Relaxed structures: Sc2TeSe

In Sc2TeSe, every Se atom was replaced by N, P or S. Each began in the structure of Sc2TeSe, and the atoms and the lattice relaxed within its symmetry.

Sc2TeSe (P4/mmm), relaxed in PBEsol (VASP):
{"group": "P4/mmm", "cell": {"a": 3.977, "c": 5.625}, "sites": [["Sc", "1a", 0, 0, 0], ["Sc", "1d", 0.5, 0.5, 0.5], ["Se", "1c", 0.5, 0.5, 0], ["Te", "1b", 0, 0, 0.5]]}

Sc2TeSe (P4/mmm), relaxed in LDA (GPAW):
{"group": "P4/mmm", "cell": {"a": 3.927, "c": 5.555}, "sites": [["Sc", "1a", 0, 0, 0], ["Sc", "1d", 0.5, 0.5, 0.5], ["Se", "1c", 0.5, 0.5, 0], ["Te", "1b", 0, 0, 0.5]]}

Sc2TeSe (P4/mmm), relaxed in rSCAN (VASP):
{"group": "P4/mmm", "cell": {"a": 4.027, "c": 5.696}, "sites": [["Sc", "1a", 0, 0, 0], ["Sc", "1d", 0.5, 0.5, 0.5], ["Se", "1c", 0.5, 0.5, 0], ["Te", "1b", 0, 0, 0.5]]}

Sc2TeSe (P4/mmm), relaxed in r2SCAN-L (VASP):
{"group": "P4/mmm", "cell": {"a": 4.023, "c": 5.688}, "sites": [["Sc", "1a", 0, 0, 0], ["Sc", "1d", 0.5, 0.5, 0.5], ["Se", "1c", 0.5, 0.5, 0], ["Te", "1b", 0, 0, 0.5]]}

Sc2TeSe (P4/mmm), relaxed in HSE12 (VASP):
{"group": "P4/mmm", "cell": {"a": 3.991, "c": 5.683}, "sites": [["Sc", "1a", 0, 0, 0], ["Sc", "1d", 0.5, 0.5, 0.5], ["Se", "1c", 0.5, 0.5, 0], ["Te", "1b", 0, 0, 0.5]]}

Sc2TeSe (P4/mmm), relaxed in HSE06 (VASP):
{"group": "P4/mmm", "cell": {"a": 4.0, "c": 5.69}, "sites": [["Sc", "1a", 0, 0, 0], ["Sc", "1d", 0.5, 0.5, 0.5], ["Se", "1c", 0.5, 0.5, 0], ["Te", "1b", 0, 0, 0.5]]}

Sc2TeN (P4/mmm), unstable to distortion according to a learned potential, relaxed in PBEsol (VASP):
{"group": "P4/mmm", "cell": {"a": 3.742, "c": 5.283}, "sites": [["N", "1c", 0.5, 0.5, 0], ["Sc", "1a", 0, 0, 0], ["Sc", "1d", 0.5, 0.5, 0.5], ["Te", "1b", 0, 0, 0.5]]}

Sc2TeN (P4/mmm), unstable to distortion according to a learned potential, relaxed in rSCAN (VASP):
{"group": "P4/mmm", "cell": {"a": 3.777, "c": 5.334}, "sites": [["N", "1c", 0.5, 0.5, 0], ["Sc", "1a", 0, 0, 0], ["Sc", "1d", 0.5, 0.5, 0.5], ["Te", "1b", 0, 0, 0.5]]}

Sc2TeN (P4/mmm), unstable to distortion according to a learned potential, relaxed in r2SCAN-L (VASP):
{"group": "P4/mmm", "cell": {"a": 3.775, "c": 5.325}, "sites": [["N", "1c", 0.5, 0.5, 0], ["Sc", "1a", 0, 0, 0], ["Sc", "1d", 0.5, 0.5, 0.5], ["Te", "1b", 0, 0, 0.5]]}

Sc2TeN (P4/mmm), unstable to distortion according to a learned potential, relaxed in HSE06 (VASP):
{"group": "P4/mmm", "cell": {"a": 3.762, "c": 5.318}, "sites": [["N", "1c", 0.5, 0.5, 0], ["Sc", "1a", 0, 0, 0], ["Sc", "1d", 0.5, 0.5, 0.5], ["Te", "1b", 0, 0, 0.5]]}

Sc2TeS (P4/mmm), unstable to distortion according to a learned potential, relaxed in r2SCAN (VASP):
{"group": "P4/mmm", "cell": {"a": 3.963, "c": 5.599}, "sites": [["S", "1c", 0.5, 0.5, 0], ["Sc", "1a", 0, 0, 0], ["Sc", "1d", 0.5, 0.5, 0.5], ["Te", "1b", 0, 0, 0.5]]}

Sc2TeS (P4/mmm), unstable to distortion according to a learned potential, relaxed in PBEsol (VASP):
{"group": "P4/mmm", "cell": {"a": 3.909, "c": 5.527}, "sites": [["S", "1c", 0.5, 0.5, 0], ["Sc", "1a", 0, 0, 0], ["Sc", "1d", 0.5, 0.5, 0.5], ["Te", "1b", 0, 0, 0.5]]}

Sc2TeS (P4/mmm), unstable to distortion according to a learned potential, relaxed in LDA (GPAW):
{"group": "P4/mmm", "cell": {"a": 3.861, "c": 5.457}, "sites": [["S", "1c", 0.5, 0.5, 0], ["Sc", "1a", 0, 0, 0], ["Sc", "1d", 0.5, 0.5, 0.5], ["Te", "1b", 0, 0, 0.5]]}

Sc2TeS (P4/mmm), unstable to distortion according to a learned potential, relaxed in rSCAN (VASP):
{"group": "P4/mmm", "cell": {"a": 3.959, "c": 5.589}, "sites": [["S", "1c", 0.5, 0.5, 0], ["Sc", "1a", 0, 0, 0], ["Sc", "1d", 0.5, 0.5, 0.5], ["Te", "1b", 0, 0, 0.5]]}

Sc2TeS (P4/mmm), unstable to distortion according to a learned potential, relaxed in r2SCAN-L (VASP):
{"group": "P4/mmm", "cell": {"a": 3.952, "c": 5.583}, "sites": [["S", "1c", 0.5, 0.5, 0], ["Sc", "1a", 0, 0, 0], ["Sc", "1d", 0.5, 0.5, 0.5], ["Te", "1b", 0, 0, 0.5]]}

Sc2TeS (P4/mmm), unstable to distortion according to a learned potential, relaxed in HSE12 (VASP):
{"group": "P4/mmm", "cell": {"a": 3.93, "c": 5.568}, "sites": [["S", "1c", 0.5, 0.5, 0], ["Sc", "1a", 0, 0, 0], ["Sc", "1d", 0.5, 0.5, 0.5], ["Te", "1b", 0, 0, 0.5]]}

Sc2TeS (P4/mmm), unstable to distortion according to a learned potential, relaxed in HSE06 (VASP):
{"group": "P4/mmm", "cell": {"a": 3.937, "c": 5.579}, "sites": [["S", "1c", 0.5, 0.5, 0], ["Sc", "1a", 0, 0, 0], ["Sc", "1d", 0.5, 0.5, 0.5], ["Te", "1b", 0, 0, 0.5]]}

Sc2TeS (P4/mmm), held on the lattice of Sc2TeSe, relaxed in PBEsol (VASP):
{"group": "P4/mmm", "cell": {"a": 3.977, "c": 5.625}, "sites": [["S", "1c", 0.5, 0.5, 0], ["Sc", "1a", 0, 0, 0], ["Sc", "1d", 0.5, 0.5, 0.5], ["Te", "1b", 0, 0, 0.5]]}

Sc2TeS (P4/mmm), held on the lattice of Sc2TeSe, relaxed in rSCAN (VASP):
{"group": "P4/mmm", "cell": {"a": 4.027, "c": 5.696}, "sites": [["S", "1c", 0.5, 0.5, 0], ["Sc", "1a", 0, 0, 0], ["Sc", "1d", 0.5, 0.5, 0.5], ["Te", "1b", 0, 0, 0.5]]}

Sc2TeS (P4/mmm), held on the lattice of Sc2TeSe, relaxed in r2SCAN-L (VASP):
{"group": "P4/mmm", "cell": {"a": 4.023, "c": 5.688}, "sites": [["S", "1c", 0.5, 0.5, 0], ["Sc", "1a", 0, 0, 0], ["Sc", "1d", 0.5, 0.5, 0.5], ["Te", "1b", 0, 0, 0.5]]}

Sc2TeS (P4/mmm), held on the lattice of Sc2TeSe, relaxed in HSE06 (VASP):
{"group": "P4/mmm", "cell": {"a": 4.0, "c": 5.69}, "sites": [["S", "1c", 0.5, 0.5, 0], ["Sc", "1a", 0, 0, 0], ["Sc", "1d", 0.5, 0.5, 0.5], ["Te", "1b", 0, 0, 0.5]]}
